Tetragonal Co4ZnAl3 from first principles

This crystal was modelled from Co4ZnGa3 (P4/mmm) by replacing Ga by Al.

We optimised the atoms and lattice with plane-wave r2SCAN, keeping the symmetry. For comparison we relaxed it with the hybrid HSE06 and PBEsol.

Computing times, on virtual CPUs of a shared AMD EPYC server
Method | k-points | One run
r2SCAN | 14×14×4 | 60 s on 1 CPU
PBEsol | 14×14×4 | 37 s on 1 CPU
r2SCAN (second run) | 14×14×4 | 36 s on 1 CPU
HSE06 | 11×11×3 | 34 s on 4 CPUs
PBEsol+DMFT (w2dynamics) | 16×16×4 | not given
One run is the wall time to compute the 8-atom cell from scratch, at fixed geometry with those k-points, plus any analysis of its bands, orbitals and charges, which differs between methods. DMFT's k-points and times are for primitive cells, which can have fewer atoms, and one run covers its bands and all the iterations of its loop.

The properties listed below are for a state with no moment on Co. HSE06 tends to make a metal's bands too wide and its moments too large, so a GGA is often nearer to measurement. The density of states is a broadened average over interpolated bands, and can be 20% or more from the value at the Fermi level itself.

data_Co4ZnAl3
_symmetry_space_group_name_H-M 'P4/mmm'
_symmetry_Int_Tables_number 123
_cell_length_a 2.824
_cell_length_b 2.824
_cell_length_c 11.308
_cell_angle_alpha 90
_cell_angle_beta 90
_cell_angle_gamma 90
loop_
_atom_site_label
_atom_site_fract_x
_atom_site_fract_y
_atom_site_fract_z
Co1 0 0 0.1283
Co2 0 0 0.3759
Zn1 0.5 0.5 0
Al1 0.5 0.5 0.5
Al2 0.5 0.5 0.2483

Formation energy (eV/atom): r2SCAN gives −0.391, HSE06 gives −0.289, PBEsol gives −0.477
Volume per atom (Å³): r2SCAN gives 11.28, HSE06 gives 11.20, PBEsol gives 11.25
Bulk modulus (GPa): r2SCAN gives 195, HSE06 gives 194, PBEsol gives 193
Density of states at E_F (states/eV per atom): r2SCAN gives 0.27, HSE06 gives 0.18, PBEsol gives 0.32
Shear modulus (GPa): r2SCAN gives 132, HSE06 gives 138, PBEsol gives 121
Debye temperature from elasticity (K): r2SCAN gives 637, HSE06 gives 650, PBEsol gives 610

It has no band gap in r2SCAN, and the states at the Fermi level are mainly Co d. It has none in HSE06 either. Dynamical mean-field theory (PBEsol+DMFT in w2dynamics; U = 7.3 eV and J = 0.88 eV on Co d) describes the paramagnet at 600 K. Such results depend on U and J. The paramagnet is a Fermi liquid. It has a mass enhancement of 1.4 and no large unscreened d moment.

At 0 K, PBEsol finds no imaginary vibration at the zone centre.